Relaxed structures: GeSnSTe

Films of GeSnSTe with (11-20) faces were cut to different thicknesses. Each has the bulk's composition, and bare surfaces. Indices refer to the conventional cell of the ordered crystal (R3m). The in-plane lattice was held at the bulk's, and all atoms relaxed.

The (11-20) surface of GeSnSTe (R3m), 4.2 Å film, relaxed in PBE (VASP):
8
Lattice="7.5583 -0.0017 0 -2.3022 6.8511 0 0 0 15.0864" pbc="T T F"
Te 3.577 0.013 6.567
Ge 1.293 1.669 6.64
Sn 4.197 5.019 6.57
S -1.182 3.573 7.046
S -0.031 0.147 8.04
Ge 0.142 5.094 8.447
Sn 5.348 1.594 8.516
Te 2.426 3.439 8.52

The (11-20) surface of GeSnSTe (R3m), 6.3 Å film, relaxed in PBE (VASP):
12
Lattice="7.5583 -0.0017 0 -2.3022 6.8511 0 0 0 17.1729" pbc="T T F"
Te 1.158 6.841 6.425
Sn 4.389 5.142 6.569
Ge 1.405 1.47 6.784
S 6.261 3.574 6.796
S 0.107 0.032 8.586
Sn 5.139 1.801 8.586
Te 2.556 3.547 8.586
Ge -0.062 5.087 8.586
Ge 1.405 1.47 10.389
S 6.261 3.574 10.377
Sn 4.389 5.142 10.604
Te 1.158 6.841 10.748

The (11-20) surface of GeSnSTe (R3m), 8.3 Å film, relaxed in PBE (VASP):
16
Lattice="7.5583 -0.0017 0 -2.3022 6.8511 0 0 0 19.2593" pbc="T T F"
Te 3.567 0.002 6.397
Sn 4.287 5.089 6.475
Ge 1.258 1.562 6.607
S -1.181 3.572 6.829
S -0.012 0.11 8.155
Te 2.447 3.452 8.349
Ge 0.126 5.117 8.29
Sn 5.277 1.644 8.355
Te 3.598 0.027 10.91
Sn 4.126 5.069 10.904
Ge 1.277 1.691 10.97
S -1.163 3.535 11.104
S -0.03 0.147 12.43
Ge 0.107 4.987 12.652
Sn 5.438 1.664 12.784
Te 2.416 3.428 12.862
